Computed properties of Cs3Cd2Cl7 (I4/mmm)

Cs3Cd2Cl7 was built from Rb3Cd2Cl7 (I4/mmm) by replacing Rb by Cs.

The geometry is from HSE06 (420 eV cutoff) under symmetry constraints. Values from r2SCAN, the machine-learned potential SevenNet-0 and r2SCAN+rVV10 follow a separate relaxation.

Computing times, on virtual CPUs of a shared AMD EPYC server
Method | k-points | One run
HSE06 | 4×4×4 | 61 s on 4 CPUs
r2SCAN | 5×5×5 | 86 s on 1 CPU
r2SCAN+rVV10 | 5×5×5 | 38 s on 2 CPUs
SevenNet-0 | n/a | under 1 s on 1 CPU
One run is the wall time to compute the 12-atom cell from scratch, at fixed geometry with those k-points, plus any analysis of its bands, orbitals and charges, which differs between methods. Semilocal runs correct the energies, forces and stresses of HSE06 for a coarse k-mesh, and a single run's time leaves them out.

{"space_group": "I4/mmm (No. 139)", "abc_angstrom": [5.313, 5.313, 27.536], "angles": [90, 90, 90], "sites": [["Cl", "2b", 0, 0, 0.5], ["Cl", "4e", 0, 0, 0.3096], ["Cl", "8g", 0, 0.5, 0.0939], ["Cs", "2a", 0, 0, 0], ["Cs", "4e", 0, 0, 0.1814], ["Cd", "4e", 0, 0, 0.4033]]}

Cd has 6 Cl at 2.58 to 2.66 Å.

At 0 K, HSE06 finds no imaginary vibration at the zone centre.

Band gap (eV): HSE06 gives 3.80, r2SCAN gives 3.15, r2SCAN+rVV10 gives 3.16
Formation energy (eV/atom): HSE06 gives −1.724, r2SCAN gives −1.888, SevenNet-0 gives −1.653, r2SCAN+rVV10 gives −1.952
Volume per atom (Å³): HSE06 gives 32.39, r2SCAN gives 31.84, SevenNet-0 gives 33.20, r2SCAN+rVV10 gives 30.96
Bulk modulus (GPa): SevenNet-0 gives 23
Harmonic-mean electron mass (m_e): r2SCAN gives 0.455, r2SCAN+rVV10 gives 0.449
Shear modulus (GPa): SevenNet-0 gives 9
Debye temperature from elasticity (K): SevenNet-0 gives 161

In HSE06 the gap is indirect.

The measured optical gap is 4.7 eV (Holder et al., 2020; an optical onset is not the band gap), while HSE06 gives 3.80 eV.